Relaxed structures: Ta2Se

The amount of Ge in Ta2Se was varied, by putting it in place of one Ta atom (13-fold site) in cells of 24, 12 and 6 atoms. In each cell the atoms and the lattice relaxed.

Ta2Se (P4/nmm), relaxed in LDA (Quantum ESPRESSO):
{"group": "P4/nmm", "origin": 2, "cell": {"a": 3.333, "c": 9.68}, "sites": [["Se", "2c", 0.25, 0.25, 0.6326], ["Ta", "2c", 0.25, 0.25, 0.2443], ["Ta", "2c", 0.25, 0.25, 0.9231]]}

Ta2Se (P4/nmm), relaxed in optB88-vdW (CP2K):
{"group": "P4/nmm", "origin": 2, "cell": {"a": 3.393, "c": 10.168}, "sites": [["Se", "2c", 0.25, 0.25, 0.6417], ["Ta", "2c", 0.25, 0.25, 0.2347], ["Ta", "2c", 0.25, 0.25, 0.9253]]}

Ge substituting for Ta (13-fold site) in Ta2Se (P4/nmm), 6.25% Ge, relaxed in r2SCAN+D3(BJ) (our DFT code):
{"group": "I4mm", "cell": {"a": 6.757, "c": 19.834}, "sites": [["Ge", "2a", 0, 0, 0.4077], ["Se", "2a", 0, 0, 0.1813], ["Se", "2a", 0, 0, 0.6796], ["Se", "4b", 0, 0.5, 0.1807], ["Se", "8c", 0.2435, 0.2435, 0.8179], ["Ta", "2a", 0, 0, 0.0382], ["Ta", "2a", 0, 0, 0.5411], ["Ta", "2a", 0, 0, 0.8729], ["Ta", "4b", 0, 0.5, 0.0372], ["Ta", "4b", 0, 0.5, 0.3762], ["Ta", "8c", 0.2482, 0.2482, 0.1196], ["Ta", "8c", 0.249, 0.249, 0.9602]]}

Ge substituting for Ta (13-fold site) in Ta2Se (P4/nmm), 6.25% Ge, relaxed in rVV10 (our DFT code):
{"group": "I4mm", "cell": {"a": 6.856, "c": 20.291}, "sites": [["Ge", "2a", 0, 0, 0.4047], ["Se", "2a", 0, 0, 0.181], ["Se", "2a", 0, 0, 0.6785], ["Se", "4b", 0, 0.5, 0.1802], ["Se", "8c", 0.2427, 0.2427, 0.819], ["Ta", "2a", 0, 0, 0.0378], ["Ta", "2a", 0, 0, 0.5398], ["Ta", "2a", 0, 0, 0.8757], ["Ta", "4b", 0, 0.5, 0.0368], ["Ta", "4b", 0, 0.5, 0.3788], ["Ta", "8c", 0.2481, 0.2481, 0.1177], ["Ta", "8c", 0.2491, 0.2491, 0.961]]}

Ge substituting for Ta (13-fold site) in Ta2Se (P4/nmm), 6.25% Ge, relaxed in HSE06+D3(BJ) (our DFT code):
{"group": "I4mm", "cell": {"a": 6.683, "c": 18.797}, "sites": [["Ge", "2a", 0, 0, 0.4016], ["Se", "2a", 0, 0, 0.1892], ["Se", "2a", 0, 0, 0.6874], ["Se", "4b", 0, 0.5, 0.189], ["Se", "8c", 0.2471, 0.2471, 0.8102], ["Ta", "2a", 0, 0, 0.0398], ["Ta", "2a", 0, 0, 0.5424], ["Ta", "2a", 0, 0, 0.8651], ["Ta", "4b", 0, 0.5, 0.0391], ["Ta", "4b", 0, 0.5, 0.3683], ["Ta", "8c", 0.2485, 0.2485, 0.9581], ["Ta", "8c", 0.2486, 0.2486, 0.1272]]}

Ge substituting for Ta (13-fold site) in Ta2Se (P4/nmm), 6.25% Ge, relaxed in optB88-vdW (CP2K):
{"group": "I4mm", "cell": {"a": 6.825, "c": 20.273}, "sites": [["Ge", "2a", 0, 0, 0.4075], ["Se", "2a", 0, 0, 0.1796], ["Se", "2a", 0, 0, 0.678], ["Se", "4b", 0, 0.5, 0.1789], ["Se", "8c", 0.2422, 0.2422, 0.8199], ["Ta", "2a", 0, 0, 0.0374], ["Ta", "2a", 0, 0, 0.5402], ["Ta", "2a", 0, 0, 0.8756], ["Ta", "4b", 0, 0.5, 0.0364], ["Ta", "4b", 0, 0.5, 0.3794], ["Ta", "8c", 0.2483, 0.2483, 0.1168], ["Ta", "8c", 0.2487, 0.2487, 0.9614]]}

Ge substituting for Ta (13-fold site) in Ta2Se (P4/nmm), 12.5% Ge, relaxed in r2SCAN+D3(BJ) (our DFT code):
12
Lattice="-3.3941 3.3941 0 -3.3941 -3.3941 0 3.3941 0 9.7565" pbc="T T T"
Ta -5.091 0 0.705
Ta -1.697 0 0.761
Ta -3.394 -1.697 2.343
Ta -3.394 1.697 2.343
Se -5.091 0 3.542
Se -1.697 0 3.542
Se 0 -1.697 6.207
Se 0 1.697 6.207
Ta -1.697 0 7.249
Ge 1.697 0 7.743
Ta 0 -1.697 8.949
Ta 0 1.697 8.949

Ge substituting for Ta (13-fold site) in Ta2Se (P4/nmm), 12.5% Ge, relaxed in rVV10 (our DFT code):
12
Lattice="-3.4526 3.4526 0 -3.4526 -3.4526 0 3.4526 0 9.95" pbc="T T T"
Ta -5.179 0 0.712
Ta -1.726 0 0.762
Ta -3.453 -1.726 2.349
Ta -3.453 1.726 2.349
Se -5.179 0 3.602
Se -1.726 0 3.603
Se 0 -1.726 6.354
Se 0 1.726 6.354
Ta -1.726 0 7.434
Ge 1.726 0 7.876
Ta 0 -1.726 9.152
Ta 0 1.726 9.152

Ge substituting for Ta (13-fold site) in Ta2Se (P4/nmm), 12.5% Ge, relaxed in HSE06+D3(BJ) (our DFT code):
12
Lattice="-3.3501 3.3501 0 -3.3501 -3.3501 0 3.3501 0 9.3479" pbc="T T T"
Ta -5.025 0 0.706
Ta -1.675 0 0.757
Ta -3.35 -1.675 2.368
Ta -3.35 1.675 2.368
Se -5.025 0 3.525
Se -1.675 0 3.519
Se 0 -1.675 5.797
Se 0 1.675 5.797
Ta -1.675 0 6.842
Ge 1.675 0 7.333
Ta 0 -1.675 8.538
Ta 0 1.675 8.538

Ge substituting for Ta (13-fold site) in Ta2Se (P4/nmm), 12.5% Ge, relaxed in optB88-vdW (CP2K):
12
Lattice="-3.4388 3.4388 0 -3.4388 -3.4388 0 3.4388 0 9.9343" pbc="T T T"
Ta -5.158 0 0.705
Ta -1.719 0 0.761
Ta -3.439 -1.719 2.328
Ta -3.439 1.719 2.328
Se -5.158 0 3.571
Se -1.719 0 3.574
Se 0 -1.719 6.363
Se 0 1.719 6.363
Ta -1.719 0 7.436
Ge 1.719 0 7.886
Ta 0 -1.719 9.145
Ta 0 1.719 9.145

Ge substituting for Ta (13-fold site) in Ta2Se (P4/nmm), 25% Ge, relaxed in r2SCAN+D3(BJ) (our DFT code):
6
Lattice="3.4095 0 0 0 3.4095 0 0 0 9.709" pbc="T T T"
Ta 1.705 0 0.683
Ta 0 1.705 2.247
Se 1.705 0 3.471
Se 0 1.705 6.226
Ge 1.705 0 7.596
Ta 0 1.705 8.904

Ge substituting for Ta (13-fold site) in Ta2Se (P4/nmm), 25% Ge, relaxed in rVV10 (our DFT code):
6
Lattice="3.4685 0 0 0 3.4685 0 0 0 9.8917" pbc="T T T"
Ta 1.734 0 0.697
Ta 0 1.734 2.268
Se 1.734 0 3.542
Se 0 1.734 6.334
Ge 1.734 0 7.75
Ta 0 1.734 9.084

Ge substituting for Ta (13-fold site) in Ta2Se (P4/nmm), 25% Ge, relaxed in LDA (Quantum ESPRESSO):
6
Lattice="3.373 0 0 0 3.373 0 0 0 9.5107" pbc="T T T"
Ta 1.687 0 0.679
Ta 0 1.687 2.235
Se 1.687 0 3.448
Se 0 1.687 6.04
Ge 1.687 0 7.415
Ta 0 1.687 8.715

Ge substituting for Ta (13-fold site) in Ta2Se (P4/nmm), 25% Ge, relaxed in HSE06+D3(BJ) (our DFT code):
6
Lattice="3.3506 0 0 0 3.3506 0 0 0 9.4107" pbc="T T T"
Ta 1.675 0 0.692
Ta 0 1.675 2.281
Se 1.675 0 3.48
Se 0 1.675 5.901
Ge 1.675 0 7.295
Ta 0 1.675 8.582

Ge substituting for Ta (13-fold site) in Ta2Se (P4/nmm), 25% Ge, relaxed in optB88-vdW (CP2K):
6
Lattice="3.4606 0 0 0 3.4606 0 0 0 9.8714" pbc="T T T"
Ta 1.73 0 0.69
Ta 0 1.73 2.25
Se 1.73 0 3.507
Se 0 1.73 6.344
Ge 1.73 0 7.742
Ta 0 1.73 9.08
